Relaxed structures: Na2CdTiO4

Films of Na2CdTiO4 with (100) faces were cut to different thicknesses. Each has the bulk's composition, and bare surfaces. The in-plane lattice was held at the bulk's, and all atoms relaxed.

Na2CdTiO4 (I-4), relaxed in PBEsol:
{"group": "I-4", "cell": {"a": 5.098, "c": 9.195}, "sites": [["Cd", "2b", 0, 0, 0.5], ["Na", "2a", 0, 0, 0], ["Na", "2d", 0, 0.5, 0.75], ["O", "8g", 0.1989, 0.2813, 0.3616], ["Ti", "2c", 0, 0.5, 0.25]]}

Na2CdTiO4 (I-4), relaxed in r2SCAN+D3(BJ)-ATM:
{"group": "I-4", "cell": {"a": 5.08, "c": 9.184}, "sites": [["Cd", "2b", 0, 0, 0.5], ["Na", "2a", 0, 0, 0], ["Na", "2d", 0, 0.5, 0.75], ["O", "8g", 0.202, 0.2823, 0.3615], ["Ti", "2c", 0, 0.5, 0.25]]}

The (100) surface of Na2CdTiO4 (I-4), 5.1 Å film, relaxed in HSE06:
16
Lattice="9.276 0 0 0 5.1014 0 0 0 17.7778" pbc="T T F"
O 2.462 3.28 7.168
Na 4.429 2.426 7.391
Na 7.763 0.179 7.496
O 0.671 0.336 7.497
O 6.178 3.786 8.03
Cd 0.687 2.379 8.086
Ti 2.133 4.676 8.221
O 3.505 0.695 8.669
O 8.143 1.855 9.109
Ti 6.771 2.976 9.557
Cd 5.325 0.172 9.692
O 1.54 3.866 9.747
O 5.309 2.215 10.28
Na 3.125 2.372 10.281
Na 9.067 0.125 10.387
O 7.1 4.372 10.61

The (100) surface of Na2CdTiO4 (I-4), 5.1 Å film, relaxed in PBEsol:
16
Lattice="9.1949 0 0 0 5.0977 0 0 0 17.7778" pbc="T T F"
O 2.425 3.289 7.144
Na 4.392 2.424 7.304
O 0.668 0.393 7.413
Na 7.699 0.149 7.553
O 6.114 3.722 8.041
Cd 0.681 2.396 8.124
Ti 2.104 4.711 8.179
O 3.501 0.731 8.595
O 8.098 1.817 9.183
Ti 6.702 2.936 9.599
Cd 5.278 0.153 9.654
O 1.517 3.925 9.737
Na 3.101 2.4 10.225
O 5.266 2.156 10.365
Na 8.99 0.125 10.474
O 7.023 4.357 10.633

The (100) surface of Na2CdTiO4 (I-4), 5.1 Å film, relaxed in r2SCAN:
16
Lattice="9.2249 0 0 0 5.0968 0 0 0 17.7778" pbc="T T F"
O 2.451 3.283 7.144
Na 4.416 2.418 7.314
O 0.665 0.374 7.413
Na 7.719 0.155 7.549
Cd 0.674 2.394 8.102
O 6.131 3.736 8.055
Ti 2.117 4.705 8.172
O 3.502 0.736 8.608
O 8.114 1.813 9.169
Ti 6.729 2.94 9.606
Cd 5.286 0.154 9.676
O 1.519 3.909 9.722
Na 3.106 2.394 10.229
O 5.278 2.174 10.364
Na 9.029 0.13 10.464
O 7.063 4.362 10.633

The (100) surface of Na2CdTiO4 (I-4), 5.1 Å film, relaxed in r2SCAN+D3(BJ)-ATM:
16
Lattice="9.1837 0 0 0 5.0795 0 0 0 17.7778" pbc="T T F"
O 2.442 3.277 7.13
Na 4.404 2.41 7.287
O 0.659 0.384 7.381
Na 7.682 0.147 7.572
Cd 0.663 2.393 8.097
O 6.101 3.707 8.074
Ti 2.107 4.702 8.149
O 3.494 0.746 8.586
O 8.086 1.794 9.192
Ti 6.699 2.918 9.629
Cd 5.255 0.147 9.68
O 1.509 3.912 9.704
Na 3.09 2.393 10.206
O 5.251 2.155 10.397
Na 8.996 0.13 10.491
O 7.033 4.343 10.648

The (100) surface of Na2CdTiO4 (I-4), 7.6 Å film, relaxed in HSE06:
24
Lattice="9.276 0 0 0 5.1014 0 0 0 20.3263" pbc="T T F"
O 2.986 3.776 6.648
O 0.588 0.46 6.997
Na 4.496 2.499 7.5
Ti 2.168 4.84 7.691
Na 7.633 4.945 7.693
Cd 0.545 2.235 7.999
O 3.336 0.89 8.597
O 1.373 3.794 9.022
O 7.914 1.577 9.055
O 5.874 3.64 9.083
Cd 4.611 0 10.163
Na 9.263 0 10.163
Na 2.82 2.551 10.163
Ti 6.874 2.551 10.163
O 5.874 1.462 11.243
O 1.373 1.308 11.304
O 7.914 3.524 11.272
O 3.336 4.211 11.729
Cd 0.545 2.866 12.327
Na 7.633 0.156 12.633
Ti 2.168 0.261 12.635
Na 4.496 2.603 12.826
O 0.588 4.641 13.33
O 2.986 1.325 13.678

The (100) surface of Na2CdTiO4 (I-4), 7.6 Å film, relaxed in PBEsol:
24
Lattice="9.1949 0 0 0 5.0977 0 0 0 20.3263" pbc="T T F"
O 2.877 3.687 6.678
O 0.559 0.448 7.054
Na 4.47 2.475 7.47
Ti 2.133 4.805 7.744
Na 7.556 4.913 7.705
Cd 0.61 2.206 8.088
O 3.344 0.871 8.582
O 7.829 1.564 9.061
O 5.798 3.631 9.052
O 1.378 3.783 9.123
Cd 4.596 0 10.163
Na 9.133 0 10.163
Na 2.917 2.549 10.163
Ti 6.792 2.549 10.163
O 1.378 1.314 11.203
O 5.798 1.466 11.275
O 7.829 3.534 11.265
O 3.344 4.227 11.745
Cd 0.61 2.892 12.239
Na 7.556 0.185 12.621
Ti 2.133 0.292 12.582
Na 4.47 2.623 12.856
O 0.559 4.65 13.272
O 2.877 1.41 13.648

The (100) surface of Na2CdTiO4 (I-4), 7.6 Å film, relaxed in r2SCAN:
24
Lattice="9.2249 0 0 0 5.0968 0 0 0 20.3263" pbc="T T F"
O 2.812 3.608 6.731
O 0.548 0.414 7.156
Na 4.488 2.458 7.435
Na 7.564 4.909 7.717
Ti 2.138 4.776 7.796
Cd 0.638 2.197 8.179
O 3.386 0.859 8.558
O 5.794 3.611 9.036
O 7.84 1.551 9.083
O 1.429 3.783 9.221
Cd 4.617 0 10.163
Na 9.147 0 10.163
Na 3.028 2.548 10.163
Ti 6.795 2.548 10.163
O 1.429 1.314 11.106
O 7.84 3.546 11.243
O 5.794 1.485 11.29
O 3.386 4.238 11.769
Cd 0.638 2.9 12.147
Ti 2.138 0.321 12.53
Na 7.564 0.188 12.61
Na 4.488 2.639 12.891
O 0.548 4.683 13.17
O 2.812 1.489 13.595

The (100) surface of Na2CdTiO4 (I-4), 7.6 Å film, relaxed in r2SCAN+D3(BJ)-ATM:
24
Lattice="9.1837 0 0 0 5.0795 0 0 0 20.3263" pbc="T T F"
O 2.744 3.535 6.773
O 0.534 0.393 7.219
Na 4.475 2.438 7.417
Na 7.515 4.878 7.733
Ti 2.125 4.738 7.838
Cd 0.664 2.18 8.243
O 3.399 0.842 8.544
O 5.752 3.59 9.022
O 7.793 1.539 9.092
O 1.447 3.771 9.293
Cd 4.607 0 10.163
Na 9.086 0 10.163
Na 3.089 2.54 10.163
Ti 6.75 2.54 10.163
O 1.447 1.309 11.034
O 7.793 3.541 11.234
O 5.752 1.49 11.304
O 3.399 4.237 11.782
Cd 0.664 2.9 12.083
Ti 2.125 0.341 12.488
Na 7.515 0.201 12.593
Na 4.475 2.642 12.909
O 0.534 4.687 13.108
O 2.744 1.544 13.553

The (100) surface of Na2CdTiO4 (I-4), 10.2 Å film, relaxed in HSE06:
32
Lattice="9.276 0 0 0 5.1014 0 0 0 22.8748" pbc="T T F"
O 0.695 0.506 6.734
O 2.827 3.565 6.843
Cd 0.689 2.329 7.637
Na 4.511 2.48 7.653
Ti 2.053 4.842 7.707
Na 7.952 4.891 7.845
O 3.159 0.911 8.653
O 1.022 3.923 8.946
O 6.083 3.689 8.973
O 8.186 1.645 9.051
Cd 4.618 5.021 9.959
Ti 7.05 2.573 10.073
Na 2.216 2.487 10.328
Na 9.269 0.071 10.457
O 5.916 1.414 10.904
O 7.962 3.518 11.352
O 3.324 4.134 11.523
O 1.278 1.137 11.971
Na 4.631 2.479 12.418
Na 6.854 0.063 12.547
Ti 2.412 5.079 12.802
Cd 9.256 2.631 12.916
O 3.548 0.906 13.824
O 5.66 3.729 13.928
O 1.445 3.963 13.902
O 7.797 1.64 14.222
Na 3.314 2.761 15.03
Na 9.149 0.07 15.222
Cd 5.327 0.221 15.238
Ti 6.691 2.81 15.168
O 7.465 4.087 16.032
O 5.333 2.045 16.141

The (100) surface of Na2CdTiO4 (I-4), 10.2 Å film, relaxed in PBEsol:
32
Lattice="9.1949 0 0 0 5.0977 0 0 0 22.8748" pbc="T T F"
O 0.699 0.513 6.696
O 2.782 3.524 6.872
Cd 0.74 2.326 7.624
Na 4.49 2.467 7.679
Ti 2.013 4.838 7.723
Na 7.924 4.866 7.862
O 3.113 0.922 8.669
O 6.044 3.695 8.953
O 0.944 3.943 8.953
O 8.155 1.647 9.055
Cd 4.576 5 9.943
Ti 7.003 2.573 10.068
Na 2.155 2.493 10.324
Na 9.171 0.092 10.495
O 5.865 1.396 10.882
O 7.885 3.519 11.377
O 3.288 4.127 11.498
O 1.267 1.153 11.993
Na 4.573 2.456 12.379
Na 6.752 0.056 12.551
Ti 2.405 5.073 12.807
Cd 9.174 2.647 12.932
O 3.557 0.902 13.82
O 5.541 3.704 13.922
O 1.446 3.951 13.922
O 7.71 1.626 14.206
Na 3.327 2.78 15.013
Na 9.088 0.081 15.196
Ti 6.611 2.808 15.151
Cd 5.338 0.223 15.251
O 7.379 4.123 16.003
O 5.296 2.036 16.178

The (100) surface of Na2CdTiO4 (I-4), 10.2 Å film, relaxed in r2SCAN:
32
Lattice="9.2249 0 0 0 5.0968 0 0 0 22.8748" pbc="T T F"
O 0.697 0.501 6.704
O 2.79 3.518 6.894
Cd 0.728 2.335 7.617
Na 4.51 2.462 7.671
Ti 2.021 4.842 7.732
Na 7.956 4.865 7.87
O 3.118 0.936 8.674
O 6.067 3.692 8.948
O 0.95 3.952 8.961
O 8.188 1.647 9.058
Cd 4.59 5 9.946
Ti 7.029 2.575 10.068
Na 2.16 2.491 10.317
Na 9.198 0.097 10.497
O 5.89 1.399 10.888
O 7.909 3.532 11.373
O 3.297 4.113 11.502
O 1.277 1.149 11.986
Na 4.586 2.452 12.378
Na 6.773 0.057 12.557
Ti 2.416 5.07 12.806
Cd 9.202 2.646 12.929
O 3.576 0.902 13.816
O 5.562 3.694 13.913
O 1.454 3.954 13.926
O 7.731 1.613 14.201
Na 3.343 2.78 15.005
Ti 6.633 2.803 15.143
Na 9.123 0.087 15.204
Cd 5.34 0.214 15.258
O 7.402 4.127 15.981
O 5.309 2.047 16.17

The (100) surface of Na2CdTiO4 (I-4), 10.2 Å film, relaxed in r2SCAN+D3(BJ)-ATM:
32
Lattice="9.1837 0 0 0 5.0795 0 0 0 22.8748" pbc="T T F"
O 0.688 0.49 6.708
O 2.787 3.502 6.903
Cd 0.722 2.322 7.623
Na 4.502 2.443 7.677
Ti 2.012 4.823 7.739
Na 7.916 4.84 7.878
O 3.1 0.94 8.683
O 6.042 3.68 8.945
O 0.944 3.936 8.971
O 8.155 1.636 9.065
Cd 4.567 4.978 9.948
Ti 6.998 2.567 10.071
Na 2.149 2.477 10.318
Na 9.156 0.098 10.5
O 5.86 1.394 10.89
O 7.871 3.527 11.375
O 3.279 4.092 11.5
O 1.269 1.146 11.985
Na 4.564 2.442 12.375
Na 6.741 0.062 12.557
Ti 2.406 5.052 12.804
Cd 9.159 2.641 12.927
O 3.563 0.904 13.81
O 5.536 3.684 13.904
O 1.45 3.939 13.93
O 7.692 1.6 14.192
Na 3.325 2.779 14.996
Ti 6.604 2.796 15.136
Na 9.094 0.096 15.198
Cd 5.314 0.218 15.252
O 7.378 4.117 15.972
O 5.28 2.05 16.167

The (100) surface of Na2CdTiO4 (I-4), 12.7 Å film, relaxed in HSE06:
40
Lattice="9.276 0 0 0 5.1014 0 0 0 25.4233" pbc="T T F"
O 2.848 3.665 6.769
O 0.601 0.498 6.896
Na 4.481 2.503 7.541
Ti 2.066 4.841 7.732
Na 7.805 4.946 7.806
Cd 0.617 2.287 7.875
O 3.204 0.937 8.609
O 6.052 3.675 8.916
O 1.199 3.868 9.068
O 8.101 1.606 9.157
Cd 4.66 5.063 9.907
Ti 6.944 2.588 10.109
Na 2.516 2.489 10.347
Na 9.253 0.023 10.465
O 5.804 1.482 10.985
O 7.82 3.582 11.368
O 3.542 4.164 11.573
O 1.393 1.159 11.829
Ti 2.477 0 12.712
Na 6.63 0 12.712
Na 4.742 2.551 12.712
Cd 9.222 2.551 12.712
O 1.393 3.943 13.594
O 3.542 0.937 13.851
O 7.82 1.519 14.055
O 5.804 3.619 14.438
Na 9.253 5.078 14.958
Na 2.516 2.612 15.076
Ti 6.944 2.514 15.314
Cd 4.66 0.038 15.517
O 8.101 3.496 16.266
O 1.199 1.234 16.356
O 6.052 1.426 16.507
O 3.204 4.164 16.815
Cd 0.617 2.814 17.548
Na 7.805 0.156 17.617
Ti 2.066 0.26 17.692
Na 4.481 2.598 17.883
O 0.601 4.603 18.527
O 2.848 1.437 18.654

The (100) surface of Na2CdTiO4 (I-4), 12.7 Å film, relaxed in PBEsol:
40
Lattice="9.1949 0 0 0 5.0977 0 0 0 25.4233" pbc="T T F"
O 2.712 3.537 6.833
O 0.599 0.493 6.878
Na 4.456 2.492 7.555
Cd 0.699 2.292 7.848
Ti 2.01 4.815 7.775
Na 7.794 4.912 7.855
O 3.18 0.921 8.604
O 6.01 3.673 8.883
O 1.121 3.891 9.126
O 8.072 1.618 9.165
Cd 4.639 5.044 9.891
Ti 6.893 2.59 10.104
Na 2.497 2.493 10.354
Na 9.14 0.057 10.526
O 5.745 1.473 10.972
O 7.723 3.594 11.397
O 3.546 4.159 11.565
O 1.394 1.176 11.844
Ti 2.479 0 12.712
Na 6.505 0 12.712
Na 4.728 2.549 12.712
Cd 9.127 2.549 12.712
O 1.394 3.922 13.58
O 3.546 0.939 13.858
O 7.723 1.504 14.027
O 5.745 3.625 14.451
Na 9.14 5.04 14.897
Na 2.497 2.604 15.069
Ti 6.893 2.508 15.32
Cd 4.639 0.054 15.532
O 1.121 1.207 16.298
O 8.072 3.479 16.258
O 6.01 1.424 16.541
O 3.18 4.177 16.82
Na 7.794 0.185 17.569
Ti 2.01 0.282 17.648
Cd 0.699 2.805 17.576
Na 4.456 2.606 17.869
O 0.599 4.604 18.545
O 2.712 1.561 18.59

The (100) surface of Na2CdTiO4 (I-4), 12.7 Å film, relaxed in r2SCAN:
40
Lattice="9.2249 0 0 0 5.0968 0 0 0 25.4233" pbc="T T F"
O 0.597 0.473 6.894
O 2.71 3.514 6.86
Na 4.476 2.481 7.548
Cd 0.696 2.295 7.847
Ti 2.015 4.81 7.789
Na 7.821 4.908 7.863
O 3.185 0.928 8.608
O 6.031 3.666 8.879
O 1.128 3.893 9.145
O 8.105 1.615 9.172
Cd 4.651 5.041 9.893
Ti 6.918 2.589 10.105
Na 2.509 2.491 10.355
Na 9.167 0.057 10.53
O 5.768 1.475 10.976
O 7.744 3.603 11.396
O 3.561 4.147 11.574
O 1.402 1.17 11.834
Ti 2.49 0 12.712
Na 6.518 0 12.712
Na 4.751 2.548 12.712
Cd 9.162 2.548 12.712
O 1.402 3.927 13.59
O 3.561 0.949 13.85
O 7.744 1.494 14.027
O 5.768 3.622 14.447
Na 9.167 5.039 14.893
Na 2.509 2.606 15.068
Ti 6.918 2.508 15.318
Cd 4.651 0.056 15.53
O 1.128 1.204 16.278
O 8.105 3.482 16.251
O 6.031 1.431 16.545
O 3.185 4.168 16.816
Na 7.821 0.189 17.56
Ti 2.015 0.287 17.635
Cd 0.696 2.802 17.577
Na 4.476 2.616 17.875
O 0.597 4.624 18.53
O 2.71 1.583 18.564

The (100) surface of Na2CdTiO4 (I-4), 12.7 Å film, relaxed in r2SCAN+D3(BJ)-ATM:
40
Lattice="9.1837 0 0 0 5.0795 0 0 0 25.4233" pbc="T T F"
O 0.584 0.465 6.91
O 2.704 3.501 6.871
Na 4.467 2.466 7.55
Ti 2.006 4.792 7.803
Cd 0.691 2.282 7.873
Na 7.777 4.889 7.877
O 3.17 0.935 8.615
O 6.007 3.651 8.876
O 8.072 1.601 9.195
O 1.133 3.878 9.169
Cd 4.628 5.019 9.891
Ti 6.882 2.581 10.116
Na 2.516 2.477 10.363
Na 9.125 0.054 10.547
O 5.728 1.471 10.98
O 7.697 3.598 11.409
O 3.557 4.13 11.578
O 1.4 1.169 11.834
Ti 2.485 0 12.712
Na 6.459 0 12.712
Na 4.733 2.54 12.712
Cd 9.118 2.54 12.712
O 1.4 3.911 13.589
O 3.557 0.95 13.846
O 7.697 1.482 14.015
O 5.728 3.608 14.443
Na 9.125 5.026 14.876
Na 2.516 2.602 15.06
Ti 6.882 2.498 15.308
Cd 4.628 0.061 15.532
O 8.072 3.478 16.228
O 1.133 1.201 16.254
O 6.007 1.429 16.547
O 3.17 4.144 16.808
Na 7.777 0.19 17.546
Cd 0.691 2.798 17.55
Ti 2.006 0.288 17.62
Na 4.467 2.613 17.873
O 0.584 4.615 18.513
O 2.704 1.579 18.552
